Relaxed structures: MoTaS2Se2

One point defect at a time was put into MoTaS2Se2: Se vacancy (next to 3 Ta); Mo vacancy; S-on-Ta antisite. The perfect cell has 24 atoms. Its lattice was held, and the atoms relaxed.

A neutral Se vacancy (next to 3 Ta) in MoTaS2Se2 (P3m1), 24-atom cell, relaxed in PBE+D3(BJ) (GPAW):
{"group": "P3m1", "cell": {"a": 6.579, "c": 12.335}, "sites": [["Mo", "1a", 0, 0, 0.2602], ["Mo", "3d", 0.5, 0, 0.2598], ["S", "1a", 0, 0, 0.6407], ["S", "1b", "1/3", "2/3", 0.3815], ["S", "3d", 0.0014, 0.5007, 0.6078], ["S", "3d", 0.3331, 0.1666, 0.3818], ["Se", "1b", "1/3", "2/3", 0.1236], ["Se", "3d", 0.0026, 0.5013, 0.8824], ["Se", "3d", 0.3325, 0.1663, 0.1235], ["Ta", "1b", "1/3", "2/3", 0.7384], ["Ta", "3d", 0.3624, 0.1812, 0.7363]]}

A neutral Mo vacancy in MoTaS2Se2 (P3m1), 24-atom cell, relaxed in PBE+D3(BJ) (GPAW):
23
Lattice="6.5789 0 0 -3.2895 5.6975 0 0 0 12.3345" pbc="T T T"
Se 4.517 1.1 1.446
Se 2.01 1.088 1.457
Se -0.017 3.7 1.636
Se 3.269 4.169 1.745
Mo 1.746 2.872 3.289
Mo 4.792 2.872 3.294
Mo -0.013 5.65 3.36
S 5.018 0.835 4.549
S 1.561 0.845 4.578
S -0.016 3.678 4.766
S 3.274 3.627 4.881
S 3.275 0 7.576
S 1.647 2.852 7.565
S 4.904 2.853 7.566
S 3.276 5.685 7.558
Ta 1.606 0.958 9.108
Ta 4.944 0.957 9.106
Ta -0.013 3.773 9.1
Ta 3.274 3.815 9.132
Se -0.014 5.684 10.823
Se 6.564 0.012 10.885
Se 1.631 2.853 10.873
Se 4.92 2.853 10.87

A neutral S-on-Ta antisite in MoTaS2Se2 (P3m1), 24-atom cell, relaxed in PBE+D3(BJ) (GPAW):
{"group": "P3m1", "cell": {"a": 6.579, "c": 12.335}, "sites": [["Mo", "1a", 0, 0, 0.2605], ["Mo", "3d", 0.5, 0, 0.2592], ["S", "1a", 0, 0, 0.6038], ["S", "1b", "1/3", "2/3", 0.3807], ["S", "1b", "1/3", "2/3", 0.818], ["S", "3d", 0.0115, 0.5057, 0.6098], ["S", "3d", 0.3344, 0.1672, 0.3815], ["Se", "1a", 0, 0, 0.861], ["Se", "1b", "1/3", "2/3", 0.1227], ["Se", "3d", 0.3313, 0.1657, 0.1237], ["Se", "3d", 0.5205, 0.041, 0.8869], ["Ta", "3d", 0.3513, 0.1757, 0.7234]]}
